La3YSc2Se3S3 (Cm)

This crystal was built from LaYSeS (R3m) by replacing 66.7% of the Y by Lu in an ordered pattern, then replacing Lu by Sc.

The DFT code relaxed the cell in r2SCAN, with the DFT code's soft PAW datasets, plane waves to 500 eV, Gaussian smearing of 0.1 eV. A copy was also relaxed with the hybrid HSE06 and PBEsol.

Computing times, on virtual CPUs of a shared AMD EPYC server
Method | k-points | One run
r2SCAN | 5×5×5 | 2.2 min on 1 CPU
PBEsol | 5×5×5 | 71 s on 1 CPU
r2SCAN+SOC | 5×5×5 | 3 min on 4 CPUs
HSE06 | 5×5×5 | 2 min on 6 CPUs
One run is the wall time to compute the 12-atom cell from scratch, at fixed geometry with those k-points, plus any analysis of its bands, orbitals and charges, which differs between methods.

The formation energy's elemental references include the S8 molecule. HSE06 tends to make a metal's bands too wide and its moments too large, so a GGA is often nearer to measurement. The density of states is a broadened average over interpolated bands, and can be 20% or more from the value at the Fermi level itself.

Property | r2SCAN | HSE06 | PBEsol
Formation energy (eV/atom) | −2.188 | −2.116 | −2.012
Volume per atom (Å³) | 23.43 | 23.10 | 22.47
Bulk modulus (GPa) | n/a | n/a | 87
Density of states within 0.4 eV of E_F (states/eV per atom) | 0.47 | 0.36 | 0.49
Shear modulus (GPa) | n/a | n/a | 42
Debye temperature from elasticity (K) | n/a | n/a | 319

It has no band gap in r2SCAN, and the states at the Fermi level are mainly La d and Sc d. It has none in HSE06 either.

At 0 K, r2SCAN finds no imaginary vibration at the zone centre.

The crystal is monoclinic (Cm). Its primitive cell in fractional coordinates:
a, b, c = 6.923, 6.925, 7.156 Å; α, β, γ = 108.83°, 80.71°, 120.01°
S 0.0089 0.7538 0.2612
S 0.3244 0.4116 0.2612
S 0.6667 0.0966 0.2634
Se 0.6667 0.5561 0.6983
Se 0.0101 0.244 0.7022
Se 0.3232 0.9006 0.7022
Sc 0.3335 0.1502 0.4513
Sc 0.9998 0.4833 0.4513
Y 0.6667 0.8212 0.462
La 0.9938 0.9968 0.001
La 0.3395 0.6697 0.001
La 0.6667 0.3348 0.0011